Relaxed structures from a DFT study of interstitial Na in BeO (P63mc)

They can include metastable forms and reference structures, such as a clean host or a free molecule. Learned potentials proposed many of the starting structures, and made any amorphous part.

A periodic cell (Be112NaO112, charge -1), relaxed in r2SCAN:
225
Lattice="-1.3454 11.6517 -4.3705 -9.4179 6.991 4.3705 9.4179 -2.3303 8.741" pbc="T T T"
O -1.357 8.562 -2.718
O -2.69 10.895 -2.735
O 0.001 10.896 -2.744
O -4.039 13.219 -2.719
Be -1.345 10.124 -2.204
Be -2.692 12.445 -2.191
O -2.732 7.756 -0.596
O 0.002 7.779 -0.585
O -1.342 10.126 -0.581
O 1.344 10.122 -0.58
O -2.689 12.444 -0.553
O -0.004 3.122 -0.52
O -1.344 5.453 -0.527
O -4.021 10.112 -0.536
O -5.366 12.434 -0.526
O -6.732 14.756 -0.531
Be -1.391 8.546 -0.118
Be 1.398 8.542 -0.118
Be 0.001 10.939 -0.05
Be -0.005 1.571 0
Be -1.354 3.904 0.007
Be -2.697 6.218 -0.009
Be 0.003 6.247 0.011
Be -4.031 8.564 -0.003
Be -5.357 10.884 0.022
Be -2.67 10.887 0.016
Be 2.673 10.878 0.018
Be -6.706 13.203 0.029
Be -4.023 13.212 0.001
Be -5.384 15.531 -0.008
Be -8.062 15.554 0.02
O -1.496 8.481 1.445
O 1.501 8.479 1.445
O 0.001 11.057 1.541
O -0.007 1.58 1.639
O -4.053 3.88 1.648
O 1.341 3.916 1.649
O -2.714 6.2 1.643
O 2.721 6.199 1.642
O 4.07 8.539 1.647
O -2.68 10.881 1.642
O 2.682 10.876 1.644
O -1.388 13.281 1.584
O -5.372 15.542 1.636
O -1.35 3.914 1.652
O -5.383 6.223 1.658
O 0.001 6.285 1.663
O -4.063 8.547 1.651
O -6.732 8.55 1.667
O -8.07 10.87 1.689
O -5.371 10.88 1.664
O -9.416 13.206 1.66
O -6.708 13.203 1.663
O -4.03 13.213 1.65
O -8.056 15.549 1.653
Be 0.002 8.059 1.956
Be -2.723 7.754 2.147
Be 2.729 7.752 2.146
Be -1.142 9.948 2.127
Be 1.147 9.946 2.126
Be 0 12.575 2.101
Be 1.342 0.808 2.158
Be -2.693 3.123 2.18
Be -0.003 3.141 2.175
Be 2.689 3.135 2.175
Be -4.045 5.431 2.18
Be 4.055 5.434 2.177
Be -1.332 5.492 2.184
Be 1.333 5.493 2.183
Be -5.389 7.775 2.19
Be -6.716 10.106 2.201
Be -3.998 10.107 2.182
Be 4.003 10.101 2.184
Be -8.068 12.438 2.192
Be -5.36 12.43 2.192
Be -2.659 12.415 2.162
Be -9.416 14.763 2.159
Be -6.701 14.755 2.161
Be -4.029 14.762 2.179
Be -8.071 17.111 2.167
Be 0.002 9.244 3.523
O 0.001 12.897 3.636
O 1.344 0.834 3.779
O 4.033 0.784 3.822
O -2.689 3.117 3.83
O -0.003 3.146 3.816
O 2.691 3.142 3.815
O 5.375 3.106 3.843
O -6.727 5.448 3.829
O -4.05 5.423 3.833
O 4.056 5.432 3.83
O -1.346 5.46 3.846
O 1.344 5.463 3.847
O -2.742 7.709 3.845
O 2.745 7.711 3.846
O -8.078 7.783 3.835
O -5.397 7.771 3.838
O 5.401 7.77 3.832
O -6.728 10.111 3.846
O -4.047 10.091 3.843
O 4.052 10.093 3.846
O -8.068 12.446 3.842
O -5.358 12.426 3.838
O -2.645 12.42 3.83
O -6.679 14.742 3.773
O -4.026 14.763 3.832
O -1.46 9.897 3.873
O 1.462 9.897 3.877
O 0 7.789 4.127
Be -0.01 1.591 4.337
Be 2.7 1.586 4.338
Be -1.339 13.332 4.316
Be 5.362 1.556 4.393
Be -1.348 3.904 4.364
Be 1.345 3.906 4.363
Be 4.042 3.891 4.366
Be -8.072 6.227 4.358
Be -5.385 6.218 4.363
Be -2.716 6.184 4.378
Be -0.001 6.214 4.418
Be 2.718 6.186 4.377
Be 5.392 6.219 4.361
Be -4.061 8.538 4.371
Be 4.067 8.538 4.372
Be -6.733 8.559 4.368
Be 6.734 8.559 4.363
Be -2.687 10.837 4.37
Be 2.69 10.835 4.374
Be -8.074 10.898 4.376
Be -5.373 10.878 4.37
Be -6.708 13.208 4.359
Be -4.006 13.201 4.362
Be -5.374 15.533 4.363
Be -1.516 8.436 4.55
Na -0.002 11.198 4.518
Be 1.519 8.437 4.551
O 6.717 -0.774 6.04
O 2.736 1.627 5.956
O 5.376 1.559 6.036
O -1.361 3.915 6.013
O 1.349 3.908 6.019
O 4.053 3.914 6.014
O 6.716 3.888 6.033
O -5.379 6.225 6.008
O -2.705 6.217 6.037
O 2.7 6.218 6.038
O 5.38 6.234 6.005
O -4.042 8.546 6.028
O 4.047 8.549 6.033
O -6.726 8.567 6.008
O -5.369 10.877 6.018
O -2.678 10.87 6.041
O 2.682 10.87 6.043
O -4.013 13.204 6.016
O -1.321 13.204 6.01
O 1.326 13.202 6.011
O -2.686 15.547 6.029
O -0.004 6.198 6.079
O -1.389 8.525 6.14
O 1.39 8.526 6.141
O 0.001 10.85 6.435
Be 4.005 0.758 6.538
Be -0.015 3.149 6.544
Be 2.708 3.146 6.545
Be 6.708 5.44 6.532
Be -2.669 12.427 6.548
Be 2.674 12.425 6.55
Be -1.339 14.763 6.548
Be 6.711 0.778 6.574
Be 5.374 3.109 6.563
Be 8.072 3.116 6.563
Be -4.046 5.436 6.56
Be -1.36 5.447 6.581
Be 1.349 5.447 6.578
Be 4.049 5.452 6.56
Be -5.389 7.776 6.553
Be -2.729 7.753 6.623
Be -0.001 7.758 6.61
Be 2.729 7.757 6.624
Be 5.397 7.781 6.557
Be -4.032 10.1 6.563
Be 4.038 10.107 6.565
Be -4.019 14.761 6.551
Be -1.353 10.092 6.676
Be 1.356 10.092 6.677
Be 0.002 12.432 6.669
O 8.073 -1.54 8.21
O 3.994 0.765 8.205
O 6.714 0.784 8.22
O 5.376 3.106 8.211
O -0.047 3.23 8.202
O 2.74 3.225 8.203
O -4.046 5.436 8.208
O -1.371 5.474 8.229
O 1.349 5.477 8.226
O 4.05 5.472 8.211
O -2.68 12.43 8.21
O -1.345 14.773 8.2
O -2.719 7.762 8.252
O -0.002 7.779 8.256
O 2.718 7.768 8.252
O -1.39 10.076 8.31
O 1.392 10.076 8.31
O 0.001 12.48 8.29
Be 6.725 -0.769 8.744
Be 5.355 1.548 8.739
Be 2.687 1.678 8.688
Be 1.347 3.929 8.734
Be 4.06 3.93 8.747
Be 0.001 10.872 8.738
Be -1.368 3.931 8.75
Be -2.717 6.219 8.769
Be -0.009 6.23 8.762
Be 2.703 6.224 8.763
Be -1.364 8.537 8.794
Be 1.361 8.538 8.792
Be -2.707 10.874 8.771
Be -1.351 13.227 8.761
O 1.347 3.895 10.39
O -0.006 6.22 10.409
O -1.352 8.539 10.431
Be 2.687 3.109 10.918
Be -1.355 5.446 10.936
Be 1.341 5.446 10.931
Be -0.003 7.773 10.95

A periodic cell (Be112NaO112, net moment 1 μB), relaxed in r2SCAN:
225
Lattice="-1.3454 11.6517 -4.3705 -9.4179 6.991 4.3705 9.4179 -2.3303 8.741" pbc="T T T"
O -1.356 8.555 -2.703
O -2.69 10.885 -2.725
O 0.001 10.884 -2.726
O -4.045 13.211 -2.721
Be -1.345 10.112 -2.191
Be -2.696 12.438 -2.193
O -2.712 7.761 -0.556
O 0 7.768 -0.556
O -2.693 12.439 -0.551
O -0.005 3.112 -0.519
O -1.347 5.442 -0.525
O -4.026 10.109 -0.533
O -1.342 10.114 -0.548
O 1.344 10.111 -0.547
O -5.371 12.432 -0.527
O -6.738 14.75 -0.528
Be -1.368 8.538 -0.065
Be 1.372 8.534 -0.067
Be -0.004 1.56 0.002
Be -1.354 3.89 0.005
Be -2.697 6.21 -0.004
Be 0.002 6.218 -0.008
Be -4.031 8.56 0.002
Be -5.368 10.882 0.015
Be -2.685 10.89 -0.009
Be 0 10.919 -0.029
Be -6.71 13.2 0.035
Be -4.03 13.212 0
Be -8.065 15.55 0.03
Be -5.391 15.525 -0.003
O -1.424 8.495 1.546
O 1.427 8.491 1.543
O -0.006 1.566 1.645
O -4.056 3.874 1.649
O 1.343 3.899 1.649
O -2.709 6.199 1.65
O 2.714 6.199 1.647
O -2.682 10.878 1.641
O 2.685 10.873 1.642
O 0.002 10.99 1.603
O -1.386 13.264 1.589
O -5.378 15.537 1.645
O -1.354 3.897 1.653
O -5.382 6.219 1.659
O 0.001 6.239 1.654
O -6.729 8.546 1.663
O -4.049 8.546 1.657
O 4.055 8.538 1.652
O -8.071 10.865 1.688
O -5.373 10.878 1.662
O -9.418 13.203 1.666
O -6.712 13.206 1.673
O -4.033 13.21 1.653
O -8.06 15.545 1.668
Be 0.001 7.844 2.036
Be -1.318 10.059 2.089
Be 1.321 10.053 2.087
Be 0 12.57 2.116
Be 1.342 0.793 2.17
Be -2.699 3.112 2.183
Be -0.004 3.124 2.175
Be 2.692 3.121 2.176
Be -4.05 5.425 2.184
Be 4.056 5.429 2.181
Be -1.348 5.453 2.182
Be 1.349 5.454 2.181
Be -2.721 7.746 2.163
Be 2.725 7.745 2.162
Be -5.39 7.769 2.192
Be -6.721 10.099 2.2
Be -4.026 10.1 2.187
Be 4.029 10.094 2.187
Be -8.07 12.432 2.193
Be -5.368 12.43 2.196
Be -2.672 12.437 2.167
Be -9.417 14.758 2.172
Be -6.712 14.757 2.183
Be -4.032 14.765 2.183
Be -8.072 17.101 2.182
Be 0.003 9.323 3.499
O -0.003 12.898 3.639
O 1.344 0.811 3.804
O 4.035 0.781 3.823
O -2.693 3.113 3.833
O -0.005 3.136 3.817
O 2.69 3.133 3.818
O 5.378 3.105 3.841
O -6.728 5.442 3.836
O -4.051 5.419 3.836
O 4.058 5.427 3.833
O -1.347 5.455 3.838
O 1.345 5.456 3.839
O -2.743 7.713 3.844
O 2.748 7.711 3.843
O -8.077 7.773 3.838
O -5.396 7.767 3.841
O 5.4 7.765 3.834
O -1.434 9.925 3.817
O 1.445 9.915 3.814
O -6.726 10.103 3.845
O -4.038 10.093 3.842
O 4.044 10.09 3.844
O -8.067 12.434 3.845
O -5.361 12.425 3.843
O -2.651 12.421 3.828
O -6.701 14.749 3.813
O -4.031 14.763 3.835
O -0.001 7.797 3.93
Be -0.012 1.583 4.339
Be 2.699 1.58 4.341
Be -1.342 13.335 4.322
Be 4.033 -0.769 4.364
Be 5.37 1.558 4.385
Be -1.351 3.895 4.364
Be 1.343 3.895 4.363
Be 4.043 3.885 4.367
Be -8.073 6.219 4.367
Be -5.389 6.212 4.368
Be -2.72 6.178 4.378
Be -0.001 6.199 4.394
Be 2.722 6.178 4.378
Be 5.397 6.213 4.369
Be -6.735 8.55 4.371
Be -4.069 8.537 4.375
Be 4.075 8.533 4.375
Be 6.736 8.551 4.368
Be -8.073 10.882 4.373
Be -5.377 10.874 4.373
Be -2.694 10.857 4.374
Be 2.702 10.852 4.375
Be -6.712 13.201 4.365
Be -4.012 13.204 4.367
Be -5.375 15.531 4.367
Be -1.521 8.447 4.505
Be 1.527 8.444 4.504
Na 0.022 11.221 4.552
O 6.717 -0.778 6.036
O 2.732 1.611 5.96
O 5.377 1.556 6.033
O -1.359 3.912 6.011
O 1.345 3.906 6.016
O 4.049 3.907 6.015
O 6.716 3.888 6.042
O -5.381 6.219 6.017
O -2.704 6.215 6.03
O -0.004 6.218 6.039
O 2.7 6.216 6.031
O 5.383 6.226 6.017
O -4.038 8.544 6.026
O 4.041 8.544 6.029
O -6.728 8.555 6.014
O -5.369 10.873 6.019
O -2.67 10.865 6.029
O 2.671 10.861 6.03
O -4.016 13.2 6.018
O -1.323 13.198 6.011
O 1.323 13.196 6.01
O -2.689 15.543 6.029
O -1.371 8.525 6.088
O 1.371 8.525 6.086
O -0.001 10.847 6.448
Be 4.017 0.78 6.541
Be -0.014 3.145 6.546
Be 2.704 3.145 6.548
Be 6.715 0.775 6.573
Be 5.375 3.11 6.566
Be 8.071 3.11 6.564
Be -4.044 5.433 6.559
Be -1.359 5.448 6.569
Be 1.35 5.449 6.568
Be 4.048 5.446 6.563
Be 6.715 5.439 6.554
Be -5.387 7.772 6.552
Be -2.721 7.752 6.606
Be -0.001 7.76 6.602
Be 2.72 7.754 6.607
Be 5.392 7.775 6.558
Be -4.03 10.097 6.562
Be 4.035 10.101 6.564
Be -2.668 12.425 6.553
Be 2.669 12.421 6.553
Be -4.02 14.756 6.553
Be -1.34 14.759 6.55
Be -1.352 10.089 6.676
Be 1.351 10.087 6.679
Be -0.001 12.434 6.682
O 8.071 -1.547 8.212
O 3.993 0.764 8.201
O 6.712 0.778 8.22
O 5.377 3.104 8.213
O -0.049 3.225 8.2
O 2.739 3.225 8.203
O -4.045 5.434 8.209
O -1.367 5.474 8.218
O 1.345 5.477 8.214
O 4.053 5.47 8.213
O -2.712 7.763 8.238
O -0.002 7.778 8.24
O 2.709 7.767 8.238
O -2.679 12.424 8.212
O -1.345 14.767 8.204
O -1.391 10.067 8.308
O 1.393 10.068 8.308
O 0 12.476 8.298
Be 6.727 -0.774 8.744
Be 5.358 1.548 8.741
Be 2.684 1.685 8.691
Be -1.367 3.93 8.749
Be 1.345 3.93 8.733
Be 4.06 3.929 8.749
Be 0 10.868 8.74
Be -2.71 6.219 8.76
Be -0.008 6.227 8.759
Be 2.7 6.223 8.757
Be -1.361 8.531 8.793
Be 1.359 8.533 8.793
Be -2.704 10.871 8.775
Be -1.352 13.223 8.77
O 1.347 3.89 10.39
O -0.005 6.214 10.407
O -1.351 8.533 10.43
Be 2.686 3.105 10.923
Be -1.351 5.44 10.936
Be 1.342 5.44 10.931
Be -0.002 7.765 10.95

A periodic cell (Be52NaO52, charge +1), relaxed in HSE06:
105
Lattice="6.7271 6.991 0 -2.6908 9.3213 0 4.0363 2.3303 8.741" pbc="T T T"
Be 5.323 7.799 1.2
O 5.368 6.157 1.499
O 6.776 8.581 1.5
O 1.357 3.882 1.642
O 4.051 3.886 1.643
O 0 6.208 1.641
O 2.699 6.215 1.635
O -1.349 8.545 1.632
O 1.348 8.543 1.645
O 4.015 8.557 1.556
O 5.397 10.85 1.636
O 0.071 10.897 1.613
O 2.71 10.861 1.635
O 4.048 13.132 1.611
Be -1.179 10.146 2.097
Be 4.074 14.589 2.097
Be 2.712 3.131 2.177
Be 1.351 5.436 2.172
Be 4.032 5.439 2.165
Be 0.017 7.753 2.176
Be 2.7 7.76 2.178
Be 1.389 10.089 2.181
Be 4.055 10.086 2.181
Be 6.737 10.097 2.165
Be 2.685 12.397 2.178
Be 5.407 12.388 2.174
Na 6.44 7.156 2.856
O 2.698 3.112 3.828
O 1.349 5.433 3.821
O 4.043 5.445 3.83
O 0.003 7.76 3.82
O 2.69 7.773 3.821
O 8.102 7.791 3.827
O 1.349 10.098 3.826
O 4.032 10.093 3.823
O 6.728 10.088 3.83
O 2.689 12.423 3.823
O 5.384 12.415 3.816
O 4.03 14.72 3.819
O 5.325 7.799 4.234
Be 6.728 13.194 4.349
Be 1.349 3.887 4.355
Be 4.04 3.884 4.357
Be 2.687 6.225 4.352
Be 1.349 8.54 4.354
Be 4.002 8.562 4.439
Be 0.015 10.883 4.367
Be 2.696 10.871 4.355
Be 5.372 10.868 4.357
Be 4.039 13.185 4.361
Be 5.416 15.509 4.383
Be 5.297 6.211 4.522
Be 6.684 8.621 4.523
O 4.027 3.879 6.026
O 2.692 6.222 6
O 1.332 8.539 6.002
O 9.423 8.55 6.03
O 2.691 10.88 6.002
O 5.379 10.871 6.007
O 8.077 10.88 6.023
O 4.044 13.2 6.005
O 6.724 13.205 5.994
O 5.376 15.531 6.003
O 5.377 6.173 6.101
O 3.982 8.577 6.097
O 6.755 8.575 6.102
Be 2.686 3.108 6.514
Be 5.359 7.779 6.545
Be 8.072 7.757 6.547
Be 1.363 10.085 6.515
Be 2.706 12.422 6.516
Be 5.388 12.422 6.53
Be 8.073 12.45 6.513
Be 6.723 14.752 6.533
Be 4.017 5.44 6.557
Be 2.675 7.771 6.56
Be 4.027 10.109 6.566
Be 6.717 10.119 6.561
Be 4.043 14.742 6.564
O 6.736 5.43 8.204
O 4.037 5.459 8.18
O 8.058 7.737 8.175
O 2.689 7.752 8.204
O 5.38 7.772 8.209
O 4.035 10.106 8.214
O 6.699 10.106 8.191
O 2.727 12.422 8.166
O 5.397 12.425 8.184
O 8.066 12.457 8.163
O 6.722 14.755 8.185
O 8.096 17.058 8.165
O 9.409 10.101 8.276
Be 4.152 3.948 8.627
Be 9.418 8.409 8.625
Be 7.945 10.956 8.645
Be 5.393 6.23 8.727
Be 4.036 8.541 8.728
Be 6.717 8.54 8.723
Be 2.7 10.867 8.706
Be 5.364 10.88 8.739
Be 4.079 13.21 8.698
Be 6.724 13.216 8.723
Be 9.419 13.207 8.729
Be 5.38 15.518 8.733
Be 8.08 15.493 8.698

A periodic cell (Be52NaO52, net moment 1 μB), relaxed in HSE06:
105
Lattice="6.7271 6.991 0 -2.6908 9.3213 0 4.0363 2.3303 8.741" pbc="T T T"
Be 0.028 1.608 0.03
Be 0.016 6.256 0.006
Be 2.698 6.253 0.027
Be 4.055 8.592 0.034
Be 2.704 10.905 0.006
Be 5.402 10.903 0.021
Be 1.36 13.238 0.02
Be 4.058 13.215 0.042
O 1.441 8.527 1.548
O 4.093 3.949 1.628
O 1.316 3.985 1.607
O -1.395 8.541 1.578
O 0.016 11.018 1.618
O -0.001 6.292 1.657
O 2.708 6.253 1.671
O 5.402 6.263 1.661
O 4.069 8.586 1.677
O 6.768 8.597 1.666
O 2.702 10.895 1.651
O 5.399 10.913 1.669
O 4.041 13.211 1.681
Be 2.698 3.279 2.133
Be 0.018 7.888 2.056
Be -1.299 10.098 2.111
Be 1.337 10.079 2.097
Be 1.341 5.52 2.192
Be 4.067 5.492 2.184
Be 2.739 7.793 2.179
Be 5.424 7.811 2.187
Be 4.055 10.136 2.197
Be 6.761 10.149 2.185
Be 2.685 12.443 2.187
Be 5.397 12.473 2.199
Be 4.026 14.773 2.171
Be 0.022 9.37 3.516
O 2.695 3.616 3.655
O 1.302 5.596 3.849
O 4.104 5.563 3.843
O 8.006 7.639 3.825
O 5.427 7.824 3.848
O 1.468 9.949 3.818
O 6.784 10.142 3.843
O 2.657 12.425 3.845
O 2.765 7.773 3.852
O 0.002 7.854 3.942
O 4.078 10.134 3.852
O 5.388 12.469 3.856
O 4.008 14.735 3.854
Be 4.047 4.035 4.332
Be 1.36 4.052 4.337
Be 2.725 6.248 4.376
Be 5.402 6.28 4.385
Be 4.094 8.578 4.378
Be 6.755 8.577 4.378
Be 2.723 10.871 4.382
Be 5.42 10.908 4.377
Be 4.009 13.194 4.381
Be 6.708 13.261 4.41
Be 1.534 8.483 4.506
Be 5.23 15.48 4.503
Na 2.746 1.939 4.552
O 4.032 3.909 6.016
O 2.708 6.244 6.033
O 5.399 6.253 6.035
O 4.061 8.574 6.027
O 6.765 8.574 6.025
O 2.689 10.891 6.031
O 5.407 10.905 6.024
O 8.112 10.91 6.017
O 4.034 13.226 6.029
O 6.732 13.236 6.048
O 1.385 8.554 6.085
O 5.374 15.553 6.086
O 9.431 8.559 6.439
Be 6.771 10.129 6.545
Be 4.048 5.465 6.562
Be 2.735 7.782 6.604
Be 5.409 7.81 6.565
Be 4.055 10.127 6.552
Be 2.685 12.453 6.554
Be 5.387 12.457 6.564
Be 8.092 12.458 6.571
Be 4.024 14.779 6.594
Be 6.741 14.778 6.598
Be 2.707 3.149 6.685
Be 8.082 7.799 6.67
Be 1.358 10.113 6.666
O 4.05 5.476 8.205
O 6.727 5.481 8.21
O 2.719 7.788 8.235
O 5.393 7.824 8.204
O 4.06 10.132 8.188
O 6.777 10.127 8.183
O 2.699 12.461 8.203
O 5.392 12.466 8.203
O 8.088 12.466 8.22
O 6.744 14.786 8.225
O 8.044 7.785 8.29
O 9.443 10.181 8.296
O 8.116 17.075 8.277
Be 5.379 6.274 8.731
Be 9.434 8.575 8.733
Be 2.699 10.895 8.716
Be 5.429 10.894 8.681
Be 4.043 13.263 8.731

A periodic cell (Be52NaO52, charge -1), relaxed in HSE06:
105
Lattice="6.7271 6.991 0 -2.6908 9.3213 0 4.0363 2.3303 8.741" pbc="T T T"
Be 0.016 6.279 0.032
Be 2.702 6.259 0.024
Be 4.067 8.59 0.034
Be 2.693 10.898 0.038
Be 5.404 10.905 0.038
Be 1.36 13.243 0.018
Be 4.051 13.214 0.042
Be 0.04 1.604 0.054
O -1.466 8.527 1.484
O 1.515 8.512 1.451
O 1.307 4.013 1.609
O 4.095 3.964 1.625
O 0.014 11.087 1.571
O -0.002 6.34 1.671
O 2.714 6.253 1.668
O 5.394 6.265 1.66
O 4.086 8.585 1.674
O 6.776 8.601 1.671
O 2.698 10.891 1.66
O 5.402 10.924 1.677
O 4.034 13.209 1.68
Be 0.021 8.095 1.974
Be 2.694 3.296 2.117
Be 1.168 9.969 2.138
Be 4.067 5.497 2.183
Be 1.323 5.555 2.194
Be 2.748 7.799 2.163
Be 5.451 7.821 2.182
Be -1.128 9.988 2.151
Be 4.04 10.143 2.192
Be 6.767 10.137 2.183
Be 2.677 12.421 2.182
Be 5.409 12.499 2.2
Be 4.022 14.772 2.157
Be 0.024 9.28 3.541
O 2.697 3.621 3.65
O 4.105 5.561 3.844
O 5.421 7.82 3.847
O 6.79 10.138 3.845
O 2.654 12.421 3.845
O 1.303 5.597 3.855
O 7.985 7.607 3.874
O 2.761 7.766 3.852
O 1.484 9.923 3.882
O 4.083 10.129 3.853
O 5.391 12.467 3.86
O 4.01 14.729 3.855
O 0 7.838 4.14
Be 4.049 4.031 4.328
Be 1.362 4.053 4.331
Be 2.724 6.248 4.376
Be 5.407 6.279 4.38
Be 4.088 8.574 4.371
Be 6.762 8.555 4.371
Be 2.713 10.854 4.377
Be 5.422 10.903 4.368
Be 4.01 13.192 4.373
Be 6.711 13.264 4.431
Na 2.729 1.915 4.491
Be 1.526 8.466 4.549
Be 5.236 15.466 4.546
O 4.034 3.915 6.01
O 2.71 6.245 6.04
O 5.393 6.256 6.035
O 4.059 8.571 6.025
O 6.756 8.573 6.025
O 2.694 10.896 6.034
O 5.408 10.902 6.017
O 8.118 10.913 6.01
O 4.035 13.232 6.023
O 1.402 8.546 6.13
O 6.737 13.212 6.077
O 5.359 15.555 6.132
O 9.425 8.565 6.4
Be 4.054 10.126 6.541
Be 6.779 10.125 6.526
Be 2.687 12.458 6.545
Be 4.047 5.466 6.567
Be 2.741 7.782 6.625
Be 5.407 7.815 6.567
Be 1.348 10.111 6.644
Be 5.386 12.457 6.563
Be 8.094 12.454 6.585
Be 4.017 14.785 6.601
Be 6.74 14.768 6.606
Be 2.712 3.145 6.668
Be 8.08 7.803 6.664
O 6.8 10.122 8.149
O 4.051 5.48 8.209
O 6.717 5.5 8.204
O 5.39 7.836 8.207
O 4.058 10.137 8.168
O 2.697 12.472 8.18
O 5.387 12.473 8.186
O 8.093 12.464 8.23
O 6.74 14.779 8.236
O 8.088 17.068 8.245
O 2.726 7.791 8.252
O 8.05 7.793 8.285
O 9.452 10.176 8.286
Be 5.453 10.897 8.632
Be 5.373 6.287 8.739
Be 9.433 8.578 8.739
Be 2.671 10.898 8.666
Be 4.039 13.282 8.722

A periodic cell (Be52NaO52, charge +1), relaxed in DD-RSH-CAM:
105
Lattice="6.7271 6.991 0 -2.6908 9.3213 0 4.0363 2.3303 8.741" pbc="T T T"
Be 5.319 7.8 1.201
O 5.369 6.163 1.501
O 4.013 8.558 1.547
O 6.77 8.576 1.502
O 1.356 3.881 1.642
O 4.049 3.886 1.643
O 0.001 6.208 1.643
O 2.699 6.215 1.636
O -1.349 8.544 1.631
O 1.347 8.543 1.644
O 0.065 10.895 1.614
O 2.707 10.863 1.635
O 5.396 10.852 1.636
O 4.048 13.137 1.612
Be -1.18 10.143 2.095
Be 4.076 14.591 2.097
Be 2.711 3.131 2.175
Be 1.351 5.436 2.172
Be 4.032 5.44 2.164
Be 0.018 7.753 2.177
Be 2.699 7.76 2.176
Be 1.388 10.089 2.179
Be 4.053 10.087 2.179
Be 6.735 10.097 2.164
Be 2.685 12.398 2.177
Be 5.407 12.389 2.174
Na 6.443 7.154 2.858
O 2.698 3.111 3.826
O 1.35 5.433 3.821
O 4.044 5.445 3.833
O 0.005 7.76 3.821
O 2.692 7.772 3.821
O 8.102 7.788 3.824
O 1.35 10.098 3.825
O 4.033 10.092 3.822
O 6.727 10.086 3.833
O 2.69 12.423 3.823
O 5.385 12.415 3.816
O 4.033 14.722 3.817
O 5.331 7.795 4.237
Be 6.729 13.194 4.349
Be 1.349 3.887 4.354
Be 4.039 3.882 4.356
Be 2.687 6.224 4.353
Be 1.352 8.54 4.353
Be 4.011 8.558 4.438
Be 0.014 10.881 4.363
Be 2.697 10.87 4.354
Be 5.371 10.869 4.357
Be 4.039 13.188 4.36
Be 5.419 15.509 4.384
Be 5.296 6.213 4.525
Be 6.682 8.62 4.525
O 4.027 3.879 6.027
O 2.693 6.221 6.003
O 1.334 8.539 6.003
O 9.423 8.55 6.028
O 2.691 10.879 6.003
O 5.379 10.871 6.008
O 8.078 10.879 6.024
O 4.043 13.2 6.005
O 6.724 13.205 5.995
O 5.378 15.532 6.003
O 5.375 6.172 6.1
O 3.984 8.575 6.096
O 6.755 8.576 6.101
Be 2.687 3.108 6.51
Be 5.36 7.779 6.547
Be 8.072 7.758 6.548
Be 1.362 10.086 6.515
Be 2.705 12.421 6.516
Be 5.387 12.422 6.529
Be 8.073 12.45 6.513
Be 6.725 14.753 6.533
Be 4.018 5.439 6.559
Be 2.678 7.772 6.559
Be 4.027 10.107 6.564
Be 6.716 10.118 6.561
Be 4.042 14.743 6.562
O 6.737 5.43 8.204
O 4.038 5.456 8.181
O 8.062 7.738 8.176
O 2.689 7.752 8.204
O 5.381 7.772 8.211
O 4.033 10.106 8.214
O 6.699 10.108 8.189
O 2.725 12.425 8.166
O 5.395 12.426 8.185
O 8.063 12.455 8.164
O 6.723 14.755 8.186
O 8.093 17.058 8.166
O 9.408 10.101 8.286
Be 4.152 3.948 8.634
Be 9.418 8.409 8.631
Be 7.942 10.957 8.643
Be 5.393 6.23 8.727
Be 4.037 8.541 8.729
Be 6.717 8.54 8.723
Be 2.7 10.868 8.704
Be 5.362 10.88 8.737
Be 4.078 13.211 8.698
Be 6.723 13.216 8.722
Be 9.419 13.207 8.727
Be 5.38 15.518 8.731
Be 8.081 15.492 8.697

A periodic cell (Be52NaO52, net moment 1 μB), relaxed in DD-RSH-CAM:
105
Lattice="6.7271 6.991 0 -2.6908 9.3213 0 4.0363 2.3303 8.741" pbc="T T T"
Be 0.027 1.607 0.028
Be 0.017 6.256 0.003
Be 2.7 6.252 0.026
Be 4.056 8.592 0.032
Be 2.705 10.906 0.005
Be 5.401 10.905 0.02
Be 1.359 13.241 0.021
Be 4.058 13.218 0.039
O 1.442 8.527 1.546
O 1.319 3.984 1.61
O 4.09 3.95 1.629
O -1.396 8.539 1.573
O 2.701 10.895 1.65
O 0.015 11.017 1.613
O -0.001 6.292 1.654
O 2.709 6.254 1.67
O 5.403 6.262 1.663
O 4.069 8.586 1.676
O 6.767 8.594 1.664
O 5.399 10.914 1.669
O 4.041 13.212 1.679
Be 0.017 7.888 2.044
Be 2.699 3.278 2.138
Be -1.3 10.096 2.107
Be 1.337 10.077 2.094
Be 1.341 5.521 2.19
Be 4.067 5.494 2.183
Be 2.739 7.793 2.176
Be 5.423 7.81 2.188
Be 4.056 10.135 2.196
Be 6.761 10.148 2.183
Be 2.685 12.444 2.185
Be 5.396 12.474 2.198
Be 4.027 14.773 2.169
Be 0.021 9.365 3.525
O 2.695 3.606 3.66
O 1.305 5.592 3.848
O 4.099 5.559 3.844
O 8.011 7.632 3.825
O 5.426 7.82 3.85
O 1.461 9.944 3.82
O 6.782 10.141 3.842
O 2.66 12.427 3.844
O 2.764 7.775 3.855
O 0.003 7.86 3.948
O 4.077 10.133 3.852
O 5.391 12.471 3.856
O 4.008 14.738 3.858
Be 1.363 4.049 4.334
Be 4.043 4.034 4.33
Be 2.726 6.252 4.377
Be 5.396 6.276 4.385
Be 4.095 8.578 4.379
Be 6.753 8.572 4.379
Be 2.722 10.871 4.381
Be 5.418 10.908 4.377
Be 4.012 13.197 4.381
Be 6.714 13.26 4.41
Be 1.538 8.486 4.508
Be 5.227 15.48 4.505
Na 2.743 1.93 4.555
O 4.033 3.911 6.019
O 2.709 6.245 6.035
O 5.398 6.254 6.036
O 4.062 8.574 6.029
O 6.765 8.574 6.027
O 2.689 10.892 6.032
O 5.406 10.906 6.023
O 8.111 10.912 6.019
O 4.034 13.227 6.03
O 6.733 13.237 6.047
O 1.387 8.554 6.085
O 5.372 15.553 6.085
O 9.431 8.561 6.439
Be 6.771 10.13 6.545
Be 4.048 5.466 6.565
Be 2.735 7.783 6.605
Be 5.41 7.809 6.567
Be 4.055 10.127 6.552
Be 2.685 12.454 6.553
Be 5.388 12.458 6.563
Be 8.093 12.459 6.572
Be 4.024 14.781 6.595
Be 6.74 14.779 6.598
Be 2.707 3.148 6.686
Be 8.085 7.802 6.672
Be 1.355 10.116 6.668
O 4.05 5.477 8.208
O 6.727 5.482 8.21
O 2.719 7.79 8.235
O 5.394 7.823 8.206
O 4.06 10.132 8.188
O 6.776 10.128 8.183
O 2.698 12.462 8.203
O 5.393 12.466 8.201
O 8.088 12.467 8.22
O 6.744 14.787 8.225
O 8.046 7.785 8.29
O 9.442 10.181 8.295
O 8.114 17.077 8.275
Be 5.38 6.274 8.735
Be 9.434 8.577 8.736
Be 2.697 10.894 8.714
Be 5.43 10.894 8.681
Be 4.043 13.265 8.729
